Relaxed structures: Si3C2Ge

In Si3C2Ge, every Si atom was replaced by Sn or Pb. Each began in the structure of Si3C2Ge, and the atoms and the lattice relaxed within its symmetry.

Si3C2Ge (P3m1), unstable to distortion according to a learned potential, relaxed in LDA (VASP):
{"group": "P3m1", "cell": {"a": 3.057, "c": 18.915}, "sites": [["C", "1b", "1/3", "2/3", 0.2424], ["C", "1b", "1/3", "2/3", 0.9762], ["C", "1c", "2/3", "1/3", 0.1091], ["C", "1c", "2/3", "1/3", 0.8435], ["Ge", "1b", "1/3", "2/3", 0.6354], ["Ge", "1c", "2/3", "1/3", 0.4021], ["Si", "1b", "1/3", "2/3", 0.1419], ["Si", "1b", "1/3", "2/3", 0.4968], ["Si", "1b", "1/3", "2/3", 0.8759], ["Si", "1c", "2/3", "1/3", 0.0089], ["Si", "1c", "2/3", "1/3", 0.2749], ["Si", "1c", "2/3", "1/3", 0.743]]}

Sn3C2Ge (P3m1), unstable to distortion according to a learned potential, relaxed in LDA (VASP):
{"group": "P3m1", "cell": {"a": 3.537, "c": 21.34}, "sites": [["C", "1b", "1/3", "2/3", 0.2445], ["C", "1b", "1/3", "2/3", 0.9734], ["C", "1c", "2/3", "1/3", 0.1089], ["C", "1c", "2/3", "1/3", 0.8381], ["Ge", "1b", "1/3", "2/3", 0.654], ["Ge", "1c", "2/3", "1/3", 0.4035], ["Sn", "1b", "1/3", "2/3", 0.1428], ["Sn", "1b", "1/3", "2/3", 0.4901], ["Sn", "1b", "1/3", "2/3", 0.8718], ["Sn", "1c", "2/3", "1/3", 0.0074], ["Sn", "1c", "2/3", "1/3", 0.2793], ["Sn", "1c", "2/3", "1/3", 0.7362]]}

Pb3C2Ge (P3m1), unstable to distortion according to a learned potential, relaxed in LDA (VASP):
{"group": "P3m1", "cell": {"a": 3.664, "c": 22.096}, "sites": [["C", "1b", "1/3", "2/3", 0.2463], ["C", "1b", "1/3", "2/3", 0.9713], ["C", "1c", "2/3", "1/3", 0.1087], ["C", "1c", "2/3", "1/3", 0.8331], ["Ge", "1b", "1/3", "2/3", 0.6465], ["Ge", "1c", "2/3", "1/3", 0.4084], ["Pb", "1b", "1/3", "2/3", 0.144], ["Pb", "1b", "1/3", "2/3", 0.5027], ["Pb", "1b", "1/3", "2/3", 0.8688], ["Pb", "1c", "2/3", "1/3", 0.0065], ["Pb", "1c", "2/3", "1/3", 0.2831], ["Pb", "1c", "2/3", "1/3", 0.7306]]}
